Relaxed structures: TiCoNiSi6

A uniaxial stress strained TiCoNiSi6 along [11-20]. Positive strain is tensile. The atoms and the rest of the lattice relaxed, so that the only stress is the imposed one.

TiCoNiSi6 (P3m1), -1% uniaxial strain along [11-20], relaxed in PBE (VASP):
{"group": "Cm", "cell": {"a": 6.428, "b": 3.654, "c": 10.87, "beta": 90.27}, "sites": [["Co", "2a", 0.4998, 0.5, 0.9822], ["Ni", "2a", 0.1666, 0.5, 0.684], ["Si", "2a", 0.0011, 0, 0.1909], ["Si", "2a", 0.1659, 0.5, 0.4724], ["Si", "2a", 0.168, 0.5, 0.9037], ["Si", "2a", 0.3317, 0, 0.0715], ["Si", "2a", 0.335, 0, 0.5904], ["Si", "2a", 0.4984, 0.5, 0.7715], ["Ti", "2a", 0.3335, 0, 0.3334]]}

TiCoNiSi6 (P3m1), +1% uniaxial strain along [11-20], relaxed in PBE (VASP):
{"group": "Cm", "cell": {"a": 6.359, "b": 3.728, "c": 10.843, "beta": 90.27}, "sites": [["Co", "2a", 0.4998, 0.5, 0.9821], ["Ni", "2a", 0.3333, 0, 0.6841], ["Si", "2a", 0.001, 0, 0.1909], ["Si", "2a", 0.1651, 0.5, 0.0711], ["Si", "2a", 0.1682, 0.5, 0.5908], ["Si", "2a", 0.3326, 0, 0.4723], ["Si", "2a", 0.3346, 0, 0.9041], ["Si", "2a", 0.4985, 0.5, 0.7711], ["Ti", "2a", 0.1669, 0.5, 0.3334]]}

TiCoNiSi6 (P3m1), +2% uniaxial strain along [11-20], relaxed in PBE (VASP):
{"group": "Cm", "cell": {"a": 6.33, "b": 3.765, "c": 10.828, "beta": 90.53}, "sites": [["Co", "2a", 0.4995, 0.5, 0.9821], ["Ni", "2a", 0.3334, 0, 0.6842], ["Si", "2a", 0.0019, 0, 0.191], ["Si", "2a", 0.1636, 0.5, 0.0709], ["Si", "2a", 0.1697, 0.5, 0.591], ["Si", "2a", 0.3319, 0, 0.4722], ["Si", "2a", 0.3356, 0, 0.9043], ["Si", "2a", 0.4972, 0.5, 0.7709], ["Ti", "2a", 0.167, 0.5, 0.3334]]}

TiCoNiSi6 (P3m1), +2% uniaxial strain along [11-20], other dimensions held, relaxed in PBE (VASP):
{"group": "Cm", "cell": {"a": 6.393, "b": 3.765, "c": 10.857, "beta": 90.0}, "sites": [["Co", "2a", 0.4997, 0.5, 0.9819], ["Ni", "2a", 0.3335, 0, 0.6844], ["Si", "2a", 0.001, 0, 0.1907], ["Si", "2a", 0.1645, 0.5, 0.0704], ["Si", "2a", 0.1687, 0.5, 0.5913], ["Si", "2a", 0.3323, 0, 0.4725], ["Si", "2a", 0.3352, 0, 0.9044], ["Si", "2a", 0.4982, 0.5, 0.7709], ["Ti", "2a", 0.1668, 0.5, 0.3334]]}
